Relaxed structures: SiC

Shear strain was applied to SiC between [1-100] and [11-20]. The strain is the decrease of the right angle between them, in hundredths of a radian. Only the atoms relaxed in the strained cells.

SiC (R3m), +2.25% shear strain between [1-100] and [11-20], relaxed in r2SCAN (VASP):
14
Lattice="-2.6829 -1.5689 0 2.6482 -1.509 0 0.9058 1.549 17.6173" pbc="T T T"
Si 0 0 0
C -0.906 -1.539 0.627
Si -0.907 -1.528 2.514
C 0.87 -1.498 3.14
Si 0.87 -1.504 5.033
C -0.906 -1.534 5.664
Si -0.906 -1.54 7.552
C 0 -0.001 8.178
Si 0 -0.007 10.066
C 0.872 -1.545 10.693
Si 0.872 -1.551 12.58
C 1.778 -0.012 13.206
Si 1.778 -0.001 15.099
C 0.872 -1.54 15.731

SiC (R3m), +2.25% shear strain between [1-100] and [11-20], relaxed in PBEsol (VASP):
14
Lattice="-2.6853 -1.5704 0 2.6507 -1.5104 0 0.9067 1.5504 17.6315" pbc="T T T"
Si 0 -0.001 0
C -0.907 -1.54 0.628
Si -0.907 -1.529 2.517
C 0.871 -1.498 3.142
Si 0.871 -1.504 5.037
C -0.907 -1.535 5.669
Si -0.907 -1.541 7.558
C 0 -0.001 8.185
Si 0 -0.007 10.074
C 0.872 -1.548 10.702
Si 0.873 -1.553 12.591
C 1.78 -0.014 13.217
Si 1.779 -0.003 15.111
C 0.873 -1.542 15.743

SiC (R3m), +4.5% shear strain between [1-100] and [11-20], relaxed in r2SCAN (VASP):
14
Lattice="-2.7002 -1.5989 0 2.6309 -1.479 0 0.9231 1.5589 17.6173" pbc="T T T"
Si 0 -0.001 0
C -0.924 -1.539 0.627
Si -0.926 -1.518 2.514
C 0.85 -1.456 3.14
Si 0.851 -1.47 5.033
C -0.925 -1.529 5.665
Si -0.924 -1.541 7.551
C 0 -0.001 8.178
Si 0.001 -0.013 10.066
C 0.856 -1.552 10.693
Si 0.857 -1.563 12.58
C 1.781 -0.025 13.206
Si 1.78 -0.002 15.099
C 0.856 -1.541 15.731

SiC (R3m), +4.5% shear strain between [1-100] and [11-20], relaxed in PBEsol (VASP):
14
Lattice="-2.7027 -1.6004 0 2.6334 -1.4803 0 0.924 1.5604 17.6315" pbc="T T T"
Si 0 -0.001 0
C -0.925 -1.539 0.628
Si -0.927 -1.518 2.516
C 0.851 -1.455 3.142
Si 0.851 -1.468 5.037
C -0.926 -1.529 5.669
Si -0.925 -1.541 7.557
C 0 -0.002 8.185
Si 0.001 -0.013 10.074
C 0.856 -1.555 10.702
Si 0.858 -1.566 12.591
C 1.783 -0.028 13.217
Si 1.782 -0.005 15.111
C 0.857 -1.543 15.743

SiC (R3m), +6.75% shear strain between [1-100] and [11-20], relaxed in r2SCAN (VASP):
14
Lattice="-2.7175 -1.6289 0 2.6136 -1.449 0 0.9405 1.5689 17.6173" pbc="T T T"
Si 0 -0.001 0
C -0.942 -1.539 0.627
Si -0.946 -1.508 2.514
C 0.828 -1.415 3.14
Si 0.829 -1.435 5.032
C -0.946 -1.524 5.665
Si -0.943 -1.542 7.551
C -0.001 -0.002 8.179
Si 0.002 -0.02 10.066
C 0.841 -1.558 10.694
Si 0.843 -1.576 12.58
C 1.786 -0.037 13.206
Si 1.783 -0.004 15.099
C 0.841 -1.541 15.731

SiC (R3m), +6.75% shear strain between [1-100] and [11-20], relaxed in PBEsol (VASP):
14
Lattice="-2.72 -1.6304 0 2.616 -1.4503 0 0.9413 1.5704 17.6315" pbc="T T T"
Si 0 -0.002 0
C -0.943 -1.538 0.628
Si -0.948 -1.507 2.516
C 0.829 -1.412 3.142
Si 0.83 -1.432 5.036
C -0.947 -1.523 5.669
Si -0.944 -1.541 7.557
C -0.001 -0.003 8.185
Si 0.002 -0.02 10.074
C 0.841 -1.562 10.702
Si 0.844 -1.579 12.591
C 1.788 -0.042 13.217
Si 1.785 -0.008 15.111
C 0.842 -1.544 15.743
